Relaxed structures: Sr3Zn2Sn2

In Sr3Zn2Sn2, one Sr atom in 15 (12-fold site) was replaced by Ca or Y. All runs used one cell of 35 atoms, in which the atoms and the lattice relaxed.

Sr3Zn2Sn2 (C2/m), relaxed in r2SCAN:
{"group": "C2/m", "cell": {"a": 6.712, "b": 19.29, "c": 4.597, "beta": 133.2}, "sites": [["Sn", "4g", 0, 0.3638, 0], ["Sr", "2c", 0, 0, 0.5], ["Sr", "4g", 0, 0.1815, 0], ["Zn", "4h", 0, 0.4361, 0.5]]}

Sr3Zn2Sn2 (C2/m), relaxed in PBEsol:
{"group": "C2/m", "cell": {"a": 6.629, "b": 19.107, "c": 4.558, "beta": 133.41}, "sites": [["Sn", "4g", 0, 0.3634, 0], ["Sr", "2c", 0, 0, 0.5], ["Sr", "4g", 0, 0.1819, 0], ["Zn", "4h", 0, 0.436, 0.5]]}

Sr3Zn2Sn2 (C2/m), relaxed in r2SCAN+rVV10:
{"group": "C2/m", "cell": {"a": 6.677, "b": 19.184, "c": 4.578, "beta": 133.26}, "sites": [["Sn", "4h", 0, 0.3637, 0.5], ["Sr", "2a", 0, 0, 0], ["Sr", "4h", 0, 0.1817, 0.5], ["Zn", "4g", 0, 0.4361, 0]]}

Ca substituting for Sr (12-fold site) in Sr3Zn2Sn2 (C2/m), 1 in 15, relaxed in r2SCAN:
{"group": "C2/m", "cell": {"a": 14.617, "b": 19.238, "c": 10.396, "beta": 132.55}, "sites": [["Ca", "2a", 0, 0, 0], ["Sn", "4h", 0, 0.1366, 0.5], ["Sn", "8j", 0.1001, 0.3636, 0.9002], ["Sn", "8j", 0.198, 0.1348, 0.2971], ["Sr", "4h", 0, 0.3191, 0.5], ["Sr", "4i", 0.0992, 0.5, 0.399], ["Sr", "4i", 0.1994, 0, 0.7994], ["Sr", "8j", 0.0999, 0.1811, 0.9], ["Sr", "8j", 0.2002, 0.3185, 0.3004], ["Zn", "4g", 0, 0.4361, 0], ["Zn", "8j", 0.0993, 0.0637, 0.3986], ["Zn", "8j", 0.2014, 0.4363, 0.8016]]}

Ca substituting for Sr (12-fold site) in Sr3Zn2Sn2 (C2/m), 1 in 15, relaxed in PBEsol:
{"group": "C2/m", "cell": {"a": 14.481, "b": 19.059, "c": 10.292, "beta": 132.85}, "sites": [["Ca", "2a", 0, 0, 0], ["Sn", "4h", 0, 0.137, 0.5], ["Sn", "8j", 0.1002, 0.3632, 0.9004], ["Sn", "8j", 0.1979, 0.1353, 0.2969], ["Sr", "4h", 0, 0.3187, 0.5], ["Sr", "4i", 0.0993, 0.5, 0.3992], ["Sr", "4i", 0.1995, 0, 0.7994], ["Sr", "8j", 0.0998, 0.1816, 0.9], ["Sr", "8j", 0.2002, 0.318, 0.3007], ["Zn", "4g", 0, 0.436, 0], ["Zn", "8j", 0.0991, 0.0638, 0.3985], ["Zn", "8j", 0.2015, 0.4362, 0.8019]]}

Ca substituting for Sr (12-fold site) in Sr3Zn2Sn2 (C2/m), 1 in 15, relaxed in r2SCAN+rVV10:
{"group": "C2/m", "cell": {"a": 14.556, "b": 19.133, "c": 10.35, "beta": 132.65}, "sites": [["Ca", "2a", 0, 0, 0], ["Sn", "4h", 0, 0.1368, 0.5], ["Sn", "8j", 0.1002, 0.3634, 0.9003], ["Sn", "8j", 0.1979, 0.1349, 0.297], ["Sr", "4h", 0, 0.3189, 0.5], ["Sr", "4i", 0.0992, 0.5, 0.3991], ["Sr", "4i", 0.1994, 0, 0.7994], ["Sr", "8j", 0.0998, 0.1814, 0.9], ["Sr", "8j", 0.2002, 0.3182, 0.3005], ["Zn", "4g", 0, 0.436, 0], ["Zn", "8j", 0.0994, 0.0637, 0.3988], ["Zn", "8j", 0.2014, 0.4363, 0.8016]]}

Y substituting for Sr (12-fold site) in Sr3Zn2Sn2 (C2/m), 1 in 15, relaxed in r2SCAN:
{"group": "C2/m", "cell": {"a": 14.592, "b": 19.287, "c": 10.364, "beta": 132.96}, "sites": [["Sn", "4h", 0, 0.1372, 0.5], ["Sn", "8j", 0.0988, 0.3639, 0.8985], ["Sn", "8j", 0.1932, 0.1333, 0.2899], ["Sr", "4h", 0, 0.3209, 0.5], ["Sr", "4i", 0.0997, 0.5, 0.3992], ["Sr", "4i", 0.1984, 0, 0.7986], ["Sr", "8j", 0.1006, 0.1828, 0.8988], ["Sr", "8j", 0.2021, 0.3192, 0.3034], ["Y", "2a", 0, 0, 0], ["Zn", "4g", 0, 0.4364, 0], ["Zn", "8j", 0.0911, 0.0629, 0.3866], ["Zn", "8j", 0.2091, 0.4371, 0.8131]]}

Y substituting for Sr (12-fold site) in Sr3Zn2Sn2 (C2/m), 1 in 15, relaxed in PBEsol:
{"group": "C2/m", "cell": {"a": 14.453, "b": 19.123, "c": 10.256, "beta": 133.29}, "sites": [["Sn", "4h", 0, 0.1377, 0.5], ["Sn", "8j", 0.0989, 0.3636, 0.8987], ["Sn", "8j", 0.1924, 0.1336, 0.2887], ["Sr", "4h", 0, 0.3207, 0.5], ["Sr", "4i", 0.1, 0.5, 0.3999], ["Sr", "4i", 0.1988, 0, 0.7978], ["Sr", "8j", 0.1008, 0.1836, 0.8989], ["Sr", "8j", 0.2021, 0.3187, 0.304], ["Y", "2a", 0, 0, 0], ["Zn", "4g", 0, 0.4364, 0], ["Zn", "8j", 0.09, 0.063, 0.3851], ["Zn", "8j", 0.21, 0.4371, 0.8147]]}

Y substituting for Sr (12-fold site) in Sr3Zn2Sn2 (C2/m), 1 in 15, relaxed in r2SCAN+rVV10:
{"group": "C2/m", "cell": {"a": 14.527, "b": 19.191, "c": 10.316, "beta": 133.05}, "sites": [["Sn", "4h", 0, 0.1375, 0.5], ["Sn", "8j", 0.099, 0.3638, 0.8988], ["Sn", "8j", 0.1932, 0.1335, 0.2898], ["Sr", "4h", 0, 0.3207, 0.5], ["Sr", "4i", 0.0999, 0.5, 0.3995], ["Sr", "4i", 0.1985, 0, 0.7982], ["Sr", "8j", 0.1006, 0.1831, 0.8988], ["Sr", "8j", 0.202, 0.3189, 0.3035], ["Y", "2a", 0, 0, 0], ["Zn", "4g", 0, 0.4364, 0], ["Zn", "8j", 0.0912, 0.0629, 0.3867], ["Zn", "8j", 0.2091, 0.4371, 0.8132]]}
